TaMo3Se4S2Te2 (Cm)

This crystal was modelled from TaMo3Se6Te2 (Cm; itself made from MoSe2 by substitution) by replacing 33.3% of the Se by S in an ordered pattern.

Method
Structure relaxed by r2SCAN+D3(BJ) in our DFT code. Also run on that structure: the hybrid HSE06+D3(BJ) (our DFT code). Relaxed separately: rVV10 (our DFT code).

Computing times, on virtual CPUs of a shared AMD EPYC server
Method | k-points | One run
r2SCAN+D3(BJ) (our DFT code) | 9×5×9 | 3.8 min on 2 CPUs
r2SCAN+D3(BJ) (VASP) | 9×5×9 | not given
rVV10 (our DFT code) | 9×5×9 | 2.5 min on 2 CPUs
r2SCAN (our DFT code) | 9×5×9 | 2.9 min on 4 CPUs
HSE06+D3(BJ) (our DFT code) | 9×5×9 | 2.4 min on 16 CPUs
One run is the wall time to compute the 12-atom cell from scratch, at fixed geometry with those k-points, plus any analysis of its bands, orbitals and charges, which differs between methods.

The formation energy's elemental references include the S8 molecule. HSE06+D3(BJ) tends to make a metal's bands too wide and its moments too large, so a GGA is often nearer to measurement. The density of states is a broadened average over interpolated bands, and can be 20% or more from the value at the Fermi level itself.

Structure
Monoclinic, Cm (No. 8), with a = 26.963 Å, b = 3.363 Å, c = 5.820 Å, β = 102.2°
Se 2a (0.5587, 0, 0.902), 2a (0.6830, 0, 0.027), 2a (0.4368, 0, 0.089), 2a (0.8125, 0, 0.465)
S 2a (0.3168, 0, 0.973), 2a (0.0652, 0, 0.414)
Mo 2a (0.1214, 0, 0.798), 2a (0.8734, 0, 0.184), 2a (0.3731, 0, 0.702)
Te 2a (0.1956, 0, 0.546), 2a (0.9434, 0, 0.594)
Ta 2a (0.6201, 0, 0.305)

Properties
Formation energy (eV/atom): r2SCAN+D3(BJ) gives −0.733, rVV10 gives −0.594
Volume per atom (Å³): r2SCAN+D3(BJ) gives 21.49, rVV10 gives 22.36
Density of states within 0.4 eV of E_F (states/eV per atom): r2SCAN+D3(BJ) gives 0.32, HSE06+D3(BJ) gives 0.25, rVV10 gives 0.37

It has no band gap in r2SCAN+D3(BJ), and the states at the Fermi level are mainly Mo d and Ta d. It has none in HSE06+D3(BJ) either.